Tetragonal SrCaLa2Au from first principles

SrCaLa2Au was modelled from SrCaLa2Rh (P4/mmm) by replacing Rh by Au.

The DFT code relaxed the cell in r2SCAN, with the DFT code's soft PAW datasets, plane waves to 500 eV, Gaussian smearing of 0.1 eV. A copy was also relaxed with the hybrid HSE06.

Computing times, on virtual CPUs of a shared AMD EPYC server
Method | k-points | One run
r2SCAN | 6×6×6 | 43 s on 1 CPU
r2SCAN+SOC | 6×6×6 | 49 s on 2 CPUs
HSE06 | 5×5×5 | 61 s on 2 CPUs
One run is the wall time to compute the 5-atom cell from scratch, at fixed geometry with those k-points, plus any analysis of its bands, orbitals and charges, which differs between methods.

The plasma energy is the unscreened one, from the bands' slopes on the Fermi surface, which was sampled on a fine grid of its own, and not on the k-mesh. It is not the plasmon's energy, which is shifted by transitions between bands. Among metals that have been measured, Drude fits to optical data mostly come within 10% of such values for simple and noble metals. They are up to about 40% lower for transition metals and their compounds, and lower still for strongly correlated ones. The mean over directions is a root mean square. Spin-orbit coupling can matter with Au: in tests on metals with 5d elements, it lowered the plasma energy by 5% typically and 17% at most. The product ρλ of resistivity and mean free path follows from the Fermi surface alone, which was sampled on a fine grid of its own, and not on the k-mesh. It assumes one mean free path λ for all electrons, and gives neither ρ nor λ by itself. The smaller it is, the less resistivity a thin film's or wire's surfaces add. As a guide to real films it is rough: among metals that have been measured, fits to resistivity against thickness match it for some, and are larger for most, at times tenfold. The mean over directions is a harmonic one. Spin-orbit coupling can matter with Au: in tests on W and Pt, it raised ρλ by 10 to 25%. HSE06 tends to make a metal's bands too wide and its moments too large, so a GGA is often nearer to measurement.

The crystal is tetragonal (P4/mmm). Its primitive cell in extended XYZ format, in Å:
5
Lattice="5.926 0 0 0 5.926 0 0 0 5.9243" pbc="T T T"
Ca 2.963 2.963 0
Sr 0 0 0
Au 2.963 2.963 2.962
La 0 2.963 2.962
La 2.963 0 2.962

Method | Formation energy (eV/atom) | Volume per atom (Å³) | Drude plasma energy (mean over directions), in eV | Resistivity times mean free path, ρλ (mean over directions), in 10⁻¹⁶ Ω m²
r2SCAN | −0.234 | 41.61 | 2.79 | 20.7
HSE06 | −0.204 | 42.05 | n/a | n/a

It has no band gap in r2SCAN. It has none in HSE06 either.

At 0 K, PBEsol in a DFT program finds an imaginary vibration in a supercell of 40 atoms, which may only come from too few k-points, though HSE06 finds no imaginary vibration at the zone centre.